Trigonal Sb3AsP12 from first principles

Sb3AsP12 was built from AsP3 (R3m) by replacing 75% of the As by Sb in an ordered pattern.

rev-vdW-DF2: plane-wave DFT (VASP), gave the structure
HSE06+D3(BJ): hybrid DFT (VASP), at the rev-vdW-DF2 geometry

Computing times, on virtual CPUs of a shared Intel Xeon server
Method | k-points | One run
rev-vdW-DF2 (VASP) | 6×6×6 | 2.8 min on 12 CPUs
r2SCAN+D3(BJ) (VASP) | 6×6×6 | 3.8 min on 4 CPUs
HSE06+D3(BJ) (VASP) | 6×6×6 | 32 min on 16 CPUs
One run is the wall time to compute the 16-atom cell from scratch, at fixed geometry with those k-points, plus any analysis of its bands, orbitals and charges, which differs between methods. HSE06+D3(BJ) (VASP) takes its exact exchange from every second k-point along each axis.

The formation energy's elemental references include orthorhombic P. HSE06+D3(BJ) tends to make a metal's bands too wide and its moments too large, so a GGA is often nearer to measurement. The density of states is a broadened average over interpolated bands, and can be 20% or more from the value at the Fermi level itself.

The crystal is trigonal (R3m). Its primitive cell in POSCAR format:
Sb3AsP12
1.0
3.5831 -6.2061 0
-3.5831 -6.2061 0
3.5831 -2.0687 -7.7155
P Sb As
12 3 1
Direct
0.1734 0.165 0.4916
0.1734 0.6616 0.4916
0.67 0.165 0.4916
0.6677 0.6662 0.4985
0.7523 0.8649 0.1305
0.7523 0.3828 0.1305
0.2447 0.8777 0.133
0.2344 0.3828 0.1305
0.9102 0.0449 0.6347
0.9084 0.5458 0.6413
0.4045 0.0497 0.6413
0.4045 0.5458 0.6413
0.0395 0.9803 0.9416
0.5387 0.9803 0.9416
0.5387 0.481 0.9416
0.0265 0.4868 0.9603

Property | Method and value
Formation energy (eV/atom) | rev-vdW-DF2 gives 0.152
Volume per atom (Å³) | rev-vdW-DF2 gives 21.45
Density of states within 0.4 eV of E_F (states/eV per atom) | rev-vdW-DF2 gives 0.22, HSE06+D3(BJ) gives 0.14

It has no band gap in rev-vdW-DF2, and the states at the Fermi level are mainly P p. It has none in HSE06+D3(BJ) either.

In rev-vdW-DF2 it is unstable against its elements.